Relaxed structures: Pb4Se3Te

Films of Pb4Se3Te with (110) faces were cut to different thicknesses. Each has the bulk's composition, and bare surfaces. Indices refer to the conventional cell of the ordered crystal (P4/mmm). On the cubic axes of the simpler crystal in which Se and Te aren't told apart, (110) is of the type {100}. The in-plane lattice was held at the bulk's, and all atoms relaxed.

Pb4Se3Te (P4/mmm), relaxed in HSE06 (VASP):
{"group": "P4/mmm", "cell": {"a": 4.427, "c": 12.542}, "sites": [["Pb", "1a", 0, 0, 0], ["Pb", "1b", 0, 0, 0.5], ["Pb", "2h", 0.5, 0.5, 0.2424], ["Se", "1c", 0.5, 0.5, 0], ["Se", "2g", 0, 0, 0.2476], ["Te", "1d", 0.5, 0.5, 0.5]]}

Pb4Se3Te (P4/mmm), relaxed in PBEsol (VASP):
{"group": "P4/mmm", "cell": {"a": 4.379, "c": 12.405}, "sites": [["Pb", "1a", 0, 0, 0], ["Pb", "1b", 0, 0, 0.5], ["Pb", "2h", 0.5, 0.5, 0.2426], ["Se", "1c", 0.5, 0.5, 0], ["Se", "2g", 0, 0, 0.2482], ["Te", "1d", 0.5, 0.5, 0.5]]}

The (110) surface of Pb4Se3Te (P4/mmm), 6.2 Å film, relaxed in HSE06 (VASP):
16
Lattice="12.5411 0 0 0 6.261 0 0 0 16.0967" pbc="T T F"
Te 6.271 0 6.284
Pb 3.051 0 6.646
Pb 9.49 0 6.646
Pb 0 3.131 6.645
Se 0 0 6.685
Se 3.137 3.131 6.68
Se 9.405 3.131 6.68
Pb 6.271 3.131 6.791
Pb 6.271 0 9.305
Se 3.137 0 9.417
Se 9.405 0 9.417
Se 0 3.131 9.411
Pb 0 0 9.452
Pb 3.051 3.131 9.451
Pb 9.49 3.131 9.451
Te 6.271 3.131 9.813

The (110) surface of Pb4Se3Te (P4/mmm), 6.2 Å film, relaxed in PBEsol (VASP):
16
Lattice="12.4052 0 0 0 6.1932 0 0 0 16.0967" pbc="T T F"
Te 6.203 0 6.244
Se 0 0 6.648
Se 3.108 3.097 6.646
Se 9.297 3.097 6.646
Pb 3.023 0 6.672
Pb 9.382 0 6.672
Pb 0 3.097 6.672
Pb 6.203 3.097 6.826
Pb 6.203 0 9.271
Pb 0 0 9.425
Se 0 3.097 9.449
Pb 3.023 3.097 9.424
Pb 9.382 3.097 9.424
Se 3.108 0 9.451
Se 9.297 0 9.451
Te 6.203 3.097 9.852

The (110) surface of Pb4Se3Te (P4/mmm), 6.2 Å film, relaxed in r2SCAN (VASP):
16
Lattice="12.5615 0 0 0 6.2766 0 0 0 16.0967" pbc="T T F"
Te 6.281 0 6.275
Pb 3.053 0 6.629
Pb 9.509 0 6.629
Pb 0 3.138 6.63
Se 0 0 6.69
Se 3.141 3.138 6.685
Se 9.421 3.138 6.685
Pb 6.281 3.138 6.788
Pb 6.281 0 9.309
Se 3.141 0 9.411
Se 9.421 0 9.411
Se 0 3.138 9.407
Pb 0 0 9.466
Pb 3.053 3.138 9.467
Pb 9.509 3.138 9.467
Te 6.281 3.138 9.821

The (110) surface of Pb4Se3Te (P4/mmm), 9.3 Å film, relaxed in HSE06 (VASP):
24
Lattice="12.5411 0 0 0 6.261 0 0 0 19.1933" pbc="T T F"
Te 6.271 0 6.384
Pb 6.271 3.131 6.509
Se 0 0 6.591
Se 3.103 3.131 6.589
Se 9.438 3.131 6.589
Pb 3.031 0 6.666
Pb 9.51 0 6.666
Pb 0 3.131 6.653
Pb 0 0 9.597
Se 3.128 0 9.597
Pb 6.271 0 9.597
Se 9.413 0 9.597
Se 0 3.131 9.597
Pb 3.071 3.131 9.597
Te 6.271 3.131 9.597
Pb 9.47 3.131 9.597
Pb 3.031 0 12.528
Pb 9.51 0 12.528
Pb 0 3.131 12.541
Se 0 0 12.602
Se 3.103 3.131 12.604
Se 9.438 3.131 12.604
Pb 6.271 3.131 12.684
Te 6.271 0 12.809

The (110) surface of Pb4Se3Te (P4/mmm), 9.3 Å film, relaxed in PBEsol (VASP):
24
Lattice="12.4052 0 0 0 6.1932 0 0 0 19.1933" pbc="T T F"
Te 6.203 0 6.412
Pb 6.203 3.097 6.535
Se 0 0 6.609
Se 3.075 3.097 6.61
Se 9.33 3.097 6.61
Pb 3.003 0 6.686
Pb 9.403 0 6.686
Pb 0 3.097 6.675
Pb 0 0 9.597
Se 3.097 0 9.597
Pb 6.203 0 9.597
Se 9.308 0 9.597
Se 0 3.097 9.597
Pb 3.037 3.097 9.597
Te 6.203 3.097 9.597
Pb 9.368 3.097 9.597
Pb 3.003 0 12.507
Pb 9.403 0 12.507
Pb 0 3.097 12.518
Se 0 0 12.584
Se 3.075 3.097 12.583
Se 9.33 3.097 12.583
Pb 6.203 3.097 12.658
Te 6.203 0 12.781

The (110) surface of Pb4Se3Te (P4/mmm), 9.3 Å film, relaxed in r2SCAN (VASP):
24
Lattice="12.5615 0 0 0 6.2766 0 0 0 19.1933" pbc="T T F"
Te 6.281 0 6.372
Pb 6.281 3.138 6.498
Se 0 0 6.585
Pb 0 3.138 6.643
Se 3.108 3.138 6.583
Se 9.454 3.138 6.583
Pb 3.035 0 6.656
Pb 9.526 0 6.656
Pb 0 0 9.597
Se 3.132 0 9.597
Pb 6.281 0 9.597
Se 9.43 0 9.597
Se 0 3.138 9.597
Pb 3.075 3.138 9.597
Te 6.281 3.138 9.597
Pb 9.487 3.138 9.597
Pb 3.035 0 12.537
Pb 9.526 0 12.537
Se 0 0 12.608
Pb 0 3.138 12.55
Se 3.108 3.138 12.61
Se 9.454 3.138 12.61
Pb 6.281 3.138 12.695
Te 6.281 0 12.822

The (110) surface of Pb4Se3Te (P4/mmm), 12.4 Å film, relaxed in HSE06 (VASP):
32
Lattice="12.5411 0 0 0 6.261 0 0 0 22.29" pbc="T T F"
Te 6.271 0 6.141
Se 0 0 6.587
Pb 3.053 0 6.585
Pb 9.488 0 6.585
Pb 0 3.131 6.594
Se 3.127 3.131 6.586
Pb 6.271 3.131 6.578
Se 9.414 3.131 6.586
Pb 6.271 0 9.247
Pb 0 0 9.409
Se 3.138 0 9.397
Se 9.403 0 9.397
Se 0 3.131 9.405
Pb 3.058 3.131 9.411
Pb 9.483 3.131 9.411
Te 6.271 3.131 9.618
Te 6.271 0 12.672
Se 0 0 12.885
Pb 3.058 0 12.879
Pb 9.483 0 12.879
Pb 0 3.131 12.881
Se 3.138 3.131 12.893
Se 9.403 3.131 12.893
Pb 6.271 3.131 13.043
Pb 0 0 15.696
Se 3.127 0 15.704
Pb 6.271 0 15.712
Se 9.414 0 15.704
Se 0 3.131 15.703
Pb 3.053 3.131 15.705
Pb 9.488 3.131 15.705
Te 6.271 3.131 16.149

The (110) surface of Pb4Se3Te (P4/mmm), 12.4 Å film, relaxed in PBEsol (VASP):
32
Lattice="12.4052 0 0 0 6.1932 0 0 0 22.29" pbc="T T F"
Te 6.203 0 6.16
Se 0 0 6.626
Se 3.095 3.097 6.636
Se 9.31 3.097 6.636
Pb 3.019 0 6.681
Pb 9.386 0 6.681
Pb 0 3.097 6.697
Pb 6.203 3.097 6.66
Pb 6.203 0 9.275
Pb 0 0 9.485
Se 3.108 0 9.511
Se 9.297 0 9.511
Se 0 3.097 9.531
Pb 3.029 3.097 9.49
Pb 9.376 3.097 9.49
Te 6.203 3.097 9.703
Te 6.203 0 12.587
Se 0 0 12.759
Pb 3.029 0 12.801
Pb 9.376 0 12.801
Pb 0 3.097 12.805
Se 3.108 3.097 12.779
Se 9.297 3.097 12.779
Pb 6.203 3.097 13.015
Pb 0 0 15.593
Pb 6.203 0 15.63
Pb 3.019 3.097 15.609
Pb 9.386 3.097 15.609
Se 3.095 0 15.654
Se 9.31 0 15.654
Se 0 3.097 15.664
Te 6.203 3.097 16.13

The (110) surface of Pb4Se3Te (P4/mmm), 12.4 Å film, relaxed in r2SCAN (VASP):
32
Lattice="12.5615 0 0 0 6.2766 0 0 0 22.29" pbc="T T F"
Te 6.281 0 6.133
Se 0 0 6.594
Pb 3.054 0 6.585
Pb 9.507 0 6.585
Pb 0 3.138 6.596
Se 3.131 3.138 6.59
Pb 6.281 3.138 6.568
Se 9.43 3.138 6.59
Pb 6.281 0 9.258
Pb 0 0 9.436
Se 3.142 0 9.414
Se 9.419 0 9.414
Se 0 3.138 9.424
Pb 3.063 3.138 9.434
Pb 9.499 3.138 9.434
Te 6.281 3.138 9.622
Te 6.281 0 12.668
Se 0 0 12.866
Pb 3.063 0 12.856
Pb 9.499 0 12.856
Pb 0 3.138 12.854
Se 3.142 3.138 12.876
Se 9.419 3.138 12.876
Pb 6.281 3.138 13.032
Pb 0 0 15.694
Se 3.131 0 15.7
Pb 6.281 0 15.722
Se 9.43 0 15.7
Se 0 3.138 15.696
Pb 3.054 3.138 15.705
Pb 9.507 3.138 15.705
Te 6.281 3.138 16.157

The (110) surface of Pb4Se3Te (P4/mmm), 15.5 Å film, relaxed in HSE06 (VASP):
40
Lattice="12.5411 0 0 0 6.261 0 0 0 25.3867" pbc="T T F"
Te 6.271 0 6.228
Pb 6.271 3.131 6.445
Se 0 0 6.606
Pb 0 3.131 6.649
Se 3.106 3.131 6.589
Se 9.435 3.131 6.589
Pb 3.038 0 6.658
Pb 9.503 0 6.658
Pb 6.271 0 9.374
Pb 0 0 9.518
Se 3.132 0 9.534
Se 9.409 0 9.534
Se 0 3.131 9.533
Pb 3.062 3.131 9.501
Te 6.271 3.131 9.479
Pb 9.479 3.131 9.501
Se 0 0 12.693
Pb 3.045 0 12.693
Te 6.271 0 12.693
Pb 9.496 0 12.693
Pb 0 3.131 12.693
Se 3.106 3.131 12.693
Pb 6.271 3.131 12.693
Se 9.435 3.131 12.693
Pb 0 0 15.869
Se 3.132 0 15.852
Se 9.409 0 15.852
Se 0 3.131 15.854
Pb 3.062 3.131 15.885
Te 6.271 3.131 15.908
Pb 9.479 3.131 15.885
Pb 6.271 0 16.012
Pb 3.038 0 18.729
Pb 9.503 0 18.729
Pb 0 3.131 18.737
Se 0 0 18.781
Se 3.106 3.131 18.798
Se 9.435 3.131 18.798
Pb 6.271 3.131 18.941
Te 6.271 0 19.158

The (110) surface of Pb4Se3Te (P4/mmm), 15.5 Å film, relaxed in PBEsol (VASP):
40
Lattice="12.4052 0 0 0 6.1932 0 0 0 25.3867" pbc="T T F"
Te 6.203 0 6.282
Pb 6.203 3.097 6.513
Se 0 0 6.663
Pb 3.009 0 6.73
Pb 9.396 0 6.73
Pb 0 3.097 6.722
Se 3.078 3.097 6.651
Se 9.328 3.097 6.651
Pb 6.203 0 9.415
Te 6.203 3.097 9.532
Pb 0 0 9.577
Se 3.102 0 9.6
Se 9.303 0 9.6
Se 0 3.097 9.6
Pb 3.03 3.097 9.564
Pb 9.375 3.097 9.564
Se 0 0 12.693
Pb 3.018 0 12.693
Te 6.203 0 12.693
Pb 9.388 0 12.693
Pb 0 3.097 12.693
Se 3.08 3.097 12.693
Pb 6.203 3.097 12.693
Se 9.325 3.097 12.693
Pb 0 0 15.81
Se 3.102 0 15.786
Se 9.303 0 15.786
Se 0 3.097 15.787
Pb 3.03 3.097 15.822
Pb 9.375 3.097 15.822
Te 6.203 3.097 15.855
Pb 6.203 0 15.971
Se 0 0 18.724
Pb 3.009 0 18.657
Pb 9.396 0 18.657
Pb 0 3.097 18.664
Se 3.078 3.097 18.736
Se 9.328 3.097 18.736
Pb 6.203 3.097 18.874
Te 6.203 0 19.105

The (110) surface of Pb4Se3Te (P4/mmm), 15.5 Å film, relaxed in r2SCAN (VASP):
40
Lattice="12.5615 0 0 0 6.2766 0 0 0 25.3867" pbc="T T F"
Te 6.281 0 6.211
Pb 6.281 3.138 6.431
Se 0 0 6.599
Pb 3.041 0 6.648
Pb 9.521 0 6.648
Pb 0 3.138 6.641
Se 3.111 3.138 6.581
Se 9.451 3.138 6.581
Pb 6.281 0 9.371
Pb 0 0 9.524
Se 3.136 0 9.536
Se 9.425 0 9.536
Se 0 3.138 9.536
Pb 3.067 3.138 9.507
Te 6.281 3.138 9.477
Pb 9.495 3.138 9.507
Se 0 0 12.693
Pb 3.051 0 12.693
Te 6.281 0 12.693
Pb 9.511 0 12.693
Pb 0 3.138 12.693
Se 3.111 3.138 12.693
Pb 6.281 3.138 12.693
Se 9.45 3.138 12.693
Pb 0 0 15.862
Se 3.136 0 15.851
Se 9.425 0 15.851
Se 0 3.138 15.85
Pb 3.067 3.138 15.88
Te 6.281 3.138 15.909
Pb 9.495 3.138 15.88
Pb 6.281 0 16.016
Pb 3.041 0 18.739
Pb 9.521 0 18.739
Pb 0 3.138 18.746
Se 0 0 18.788
Se 3.111 3.138 18.806
Se 9.451 3.138 18.806
Pb 6.281 3.138 18.956
Te 6.281 0 19.175
